Relaxed structures: TiWO5

One point defect at a time was put into TiWO5: O vacancy (site 5 of 5); W vacancy. The perfect cell has 28 atoms. Its lattice was held, and the atoms relaxed.

TiWO5 (Pmc21), relaxed in PBE (VASP):
{"group": "Pmc2_1", "cell": {"a": 3.493, "b": 5.572, "c": 11.925}, "sites": [["O", "2a", 0, 0.1451, 0.7342], ["O", "2a", 0, 0.2235, 0.4971], ["O", "2a", 0, 0.346, 0.2741], ["O", "2b", 0.5, 0.034, 0.8849], ["O", "2b", 0.5, 0.4944, 0.1155], ["Ti", "2a", 0, 0.3952, 0.6378], ["W", "2a", 0, 0.0859, 0.3565]]}
